Relaxed structures: Cd8SSe7

One point defect at a time was put into Cd8SSe7: Se vacancy (site 1 of 7); Cd vacancy (site 6 of 8); Cd vacancy (site 8 of 8). The perfect cell has 48 atoms. Its lattice was held, and the atoms relaxed.

A neutral Se vacancy (site 1 of 7) in Cd8SSe7 (P3m1), 48-atom cell, relaxed in r2SCAN:
{"group": "P31m", "cell": {"a": 7.479, "c": 28.163}, "sites": [["Cd", "1a", 0, 0, 0.1187], ["Cd", "1a", 0, 0, 0.375], ["Cd", "1a", 0, 0, 0.6261], ["Cd", "1a", 0, 0, 0.8489], ["Cd", "2b", "1/3", "2/3", 0.1153], ["Cd", "2b", "1/3", "2/3", 0.374], ["Cd", "2b", "1/3", "2/3", 0.6354], ["Cd", "2b", "1/3", "2/3", 0.878], ["Cd", "3c", 0, 0.6606, 0.5033], ["Cd", "3c", 0, 0.6666, 0.2454], ["Cd", "3c", 0, 0.6729, 0.9973], ["Cd", "3c", 0, 0.7084, 0.7614], ["S", "1a", 0, 0, 0.0277], ["S", "2b", "1/3", "2/3", 0.0237], ["Se", "1a", 0, 0, 0.2792], ["Se", "1a", 0, 0, 0.5326], ["Se", "2b", "1/3", "2/3", 0.2788], ["Se", "2b", "1/3", "2/3", 0.5389], ["Se", "2b", "1/3", "2/3", 0.7829], ["Se", "3c", 0, 0.6643, 0.15], ["Se", "3c", 0, 0.6654, 0.4079], ["Se", "3c", 0, 0.677, 0.6657], ["Se", "3c", 0, 0.6868, 0.9018]]}

A neutral Se vacancy (site 1 of 7) in Cd8SSe7 (P3m1), 48-atom cell, relaxed in PBEsol:
{"group": "P31m", "cell": {"a": 7.412, "c": 27.935}, "sites": [["Cd", "1a", 0, 0, 0.1517], ["Cd", "1a", 0, 0, 0.374], ["Cd", "1a", 0, 0, 0.6248], ["Cd", "1a", 0, 0, 0.8817], ["Cd", "2b", "1/3", "2/3", 0.1227], ["Cd", "2b", "1/3", "2/3", 0.3637], ["Cd", "2b", "1/3", "2/3", 0.626], ["Cd", "2b", "1/3", "2/3", 0.8852], ["Cd", "3c", 0, 0.2872, 0.2379], ["Cd", "3c", 0, 0.327, 0.003], ["Cd", "3c", 0, 0.3333, 0.7548], ["Cd", "3c", 0, 0.34, 0.4964], ["S", "1a", 0, 0, 0.9727], ["S", "2b", "1/3", "2/3", 0.9768], ["Se", "1a", 0, 0, 0.4674], ["Se", "1a", 0, 0, 0.7207], ["Se", "2b", "1/3", "2/3", 0.2175], ["Se", "2b", "1/3", "2/3", 0.4604], ["Se", "2b", "1/3", "2/3", 0.7212], ["Se", "3c", 0, 0.3124, 0.0987], ["Se", "3c", 0, 0.322, 0.3337], ["Se", "3c", 0, 0.3348, 0.5918], ["Se", "3c", 0, 0.3357, 0.8502]]}

A neutral Cd vacancy (site 6 of 8) in Cd8SSe7 (P3m1), 48-atom cell, spin-polarized, relaxed in r2SCAN:
{"group": "P31m", "cell": {"a": 7.479, "c": 28.163}, "sites": [["Cd", "1a", 0, 0, 0.006], ["Cd", "1a", 0, 0, 0.4976], ["Cd", "1a", 0, 0, 0.752], ["Cd", "2b", "1/3", "2/3", 0.0077], ["Cd", "2b", "1/3", "2/3", 0.2489], ["Cd", "2b", "1/3", "2/3", 0.4963], ["Cd", "2b", "1/3", "2/3", 0.7519], ["Cd", "3c", 0, 0.3203, 0.1241], ["Cd", "3c", 0, 0.3312, 0.3677], ["Cd", "3c", 0, 0.3335, 0.6244], ["Cd", "3c", 0, 0.3344, 0.8795], ["S", "3c", 0, 0.3319, 0.0325], ["Se", "1a", 0, 0, 0.1618], ["Se", "1a", 0, 0, 0.4035], ["Se", "1a", 0, 0, 0.6571], ["Se", "1a", 0, 0, 0.9108], ["Se", "2b", "1/3", "2/3", 0.1532], ["Se", "2b", "1/3", "2/3", 0.4018], ["Se", "2b", "1/3", "2/3", 0.6571], ["Se", "2b", "1/3", "2/3", 0.912], ["Se", "3c", 0, 0.3161, 0.2747], ["Se", "3c", 0, 0.3336, 0.7844], ["Se", "3c", 0, 0.3343, 0.5298]]}

A neutral Cd vacancy (site 6 of 8) in Cd8SSe7 (P3m1), 48-atom cell, spin-polarized, relaxed in PBEsol:
{"group": "P31m", "cell": {"a": 7.412, "c": 27.935}, "sites": [["Cd", "1a", 0, 0, 0.2481], ["Cd", "1a", 0, 0, 0.503], ["Cd", "1a", 0, 0, 0.9936], ["Cd", "2b", "1/3", "2/3", 0.2481], ["Cd", "2b", "1/3", "2/3", 0.5046], ["Cd", "2b", "1/3", "2/3", 0.7504], ["Cd", "2b", "1/3", "2/3", 0.9916], ["Cd", "3c", 0, 0.6654, 0.1203], ["Cd", "3c", 0, 0.6664, 0.376], ["Cd", "3c", 0, 0.669, 0.6334], ["Cd", "3c", 0, 0.6819, 0.8752], ["S", "3c", 0, 0.6685, 0.9668], ["Se", "1a", 0, 0, 0.0888], ["Se", "1a", 0, 0, 0.3431], ["Se", "1a", 0, 0, 0.597], ["Se", "1a", 0, 0, 0.8355], ["Se", "2b", "1/3", "2/3", 0.0874], ["Se", "2b", "1/3", "2/3", 0.343], ["Se", "2b", "1/3", "2/3", 0.599], ["Se", "2b", "1/3", "2/3", 0.8464], ["Se", "3c", 0, 0.6655, 0.4706], ["Se", "3c", 0, 0.6665, 0.2154], ["Se", "3c", 0, 0.6894, 0.7263]]}

A neutral Cd vacancy (site 8 of 8) in Cd8SSe7 (P3m1), 48-atom cell, relaxed in r2SCAN:
{"group": "P31m", "cell": {"a": 7.479, "c": 28.163}, "sites": [["Cd", "1a", 0, 0, 0.2442], ["Cd", "1a", 0, 0, 0.4998], ["Cd", "1a", 0, 0, 0.7523], ["Cd", "2b", "1/3", "2/3", 0.0053], ["Cd", "2b", "1/3", "2/3", 0.2449], ["Cd", "2b", "1/3", "2/3", 0.4992], ["Cd", "2b", "1/3", "2/3", 0.7547], ["Cd", "3c", 0, 0.3195, 0.8816], ["Cd", "3c", 0, 0.3329, 0.3722], ["Cd", "3c", 0, 0.3332, 0.1155], ["Cd", "3c", 0, 0.335, 0.6266], ["S", "3c", 0, 0.3442, 0.0273], ["Se", "1a", 0, 0, 0.1502], ["Se", "1a", 0, 0, 0.4052], ["Se", "1a", 0, 0, 0.6578], ["Se", "1a", 0, 0, 0.9191], ["Se", "2b", "1/3", "2/3", 0.1509], ["Se", "2b", "1/3", "2/3", 0.4048], ["Se", "2b", "1/3", "2/3", 0.6595], ["Se", "2b", "1/3", "2/3", 0.9086], ["Se", "3c", 0, 0.3309, 0.7857], ["Se", "3c", 0, 0.3328, 0.2778], ["Se", "3c", 0, 0.3339, 0.5319]]}

A neutral Cd vacancy (site 8 of 8) in Cd8SSe7 (P3m1), 48-atom cell, relaxed in PBEsol:
{"group": "P31m", "cell": {"a": 7.412, "c": 27.935}, "sites": [["Cd", "1a", 0, 0, 0.2476], ["Cd", "1a", 0, 0, 0.5003], ["Cd", "1a", 0, 0, 0.7565], ["Cd", "2b", "1/3", "2/3", 0.2448], ["Cd", "2b", "1/3", "2/3", 0.5009], ["Cd", "2b", "1/3", "2/3", 0.7556], ["Cd", "2b", "1/3", "2/3", 0.9944], ["Cd", "3c", 0, 0.6647, 0.3733], ["Cd", "3c", 0, 0.6664, 0.8852], ["Cd", "3c", 0, 0.6672, 0.6281], ["Cd", "3c", 0, 0.6828, 0.1178], ["S", "3c", 0, 0.6586, 0.9734], ["Se", "1a", 0, 0, 0.0784], ["Se", "1a", 0, 0, 0.3421], ["Se", "1a", 0, 0, 0.5949], ["Se", "1a", 0, 0, 0.8504], ["Se", "2b", "1/3", "2/3", 0.0912], ["Se", "2b", "1/3", "2/3", 0.34], ["Se", "2b", "1/3", "2/3", 0.5954], ["Se", "2b", "1/3", "2/3", 0.8496], ["Se", "3c", 0, 0.666, 0.468], ["Se", "3c", 0, 0.6673, 0.7225], ["Se", "3c", 0, 0.6696, 0.2136]]}
